Relaxed structures: IrCoNiAl3

In IrCoNiAl3, one Ni atom in 6 was replaced by Ru or Ag. All runs used one cell of 36 atoms, in which the atoms and the lattice relaxed.

IrCoNiAl3 (P3m1), spin-polarized, relaxed in PBEsol (VASP):
{"group": "P3m1", "cell": {"a": 4.104, "c": 5.042}, "sites": [["Al", "1a", 0, 0, 0.5021], ["Al", "1b", "1/3", "2/3", 0.8185], ["Al", "1c", "2/3", "1/3", 0.1786], ["Co", "1c", "2/3", "1/3", 0.6705], ["Ir", "1a", 0, 0, 0.0008], ["Ni", "1b", "1/3", "2/3", 0.3295]]}

Ru substituting for Ni in IrCoNiAl3 (P3m1), 1 in 6, spin-polarized, relaxed in PBEsol (VASP):
{"group": "P31m", "cell": {"a": 7.123, "c": 10.106}, "sites": [["Al", "1a", 0, 0, 0.0896], ["Al", "1a", 0, 0, 0.5862], ["Al", "2b", "1/3", "2/3", 0.0912], ["Al", "2b", "1/3", "2/3", 0.5907], ["Al", "3c", 0, 0.3325, 0.411], ["Al", "3c", 0, 0.3343, 0.9119], ["Al", "3c", 0, 0.6647, 0.7486], ["Al", "3c", 0, 0.6662, 0.2491], ["Co", "3c", 0, 0.3343, 0.166], ["Co", "3c", 0, 0.3347, 0.6644], ["Ir", "3c", 0, 0.6634, 0.0015], ["Ir", "3c", 0, 0.6645, 0.4989], ["Ni", "1a", 0, 0, 0.334], ["Ni", "2b", "1/3", "2/3", 0.3357], ["Ni", "2b", "1/3", "2/3", 0.8345], ["Ru", "1a", 0, 0, 0.832]]}

Ag substituting for Ni in IrCoNiAl3 (P3m1), 1 in 6, spin-polarized, relaxed in PBEsol (VASP):
{"group": "P31m", "cell": {"a": 7.151, "c": 10.137}, "sites": [["Ag", "1a", 0, 0, 0.8305], ["Al", "1a", 0, 0, 0.0982], ["Al", "1a", 0, 0, 0.579], ["Al", "2b", "1/3", "2/3", 0.0911], ["Al", "2b", "1/3", "2/3", 0.5899], ["Al", "3c", 0, 0.3334, 0.4109], ["Al", "3c", 0, 0.3426, 0.9148], ["Al", "3c", 0, 0.653, 0.7469], ["Al", "3c", 0, 0.6655, 0.2494], ["Co", "3c", 0, 0.3306, 0.6626], ["Co", "3c", 0, 0.3326, 0.1665], ["Ir", "3c", 0, 0.6657, 0.4985], ["Ir", "3c", 0, 0.6693, 0.0014], ["Ni", "1a", 0, 0, 0.3355], ["Ni", "2b", "1/3", "2/3", 0.335], ["Ni", "2b", "1/3", "2/3", 0.8361]]}
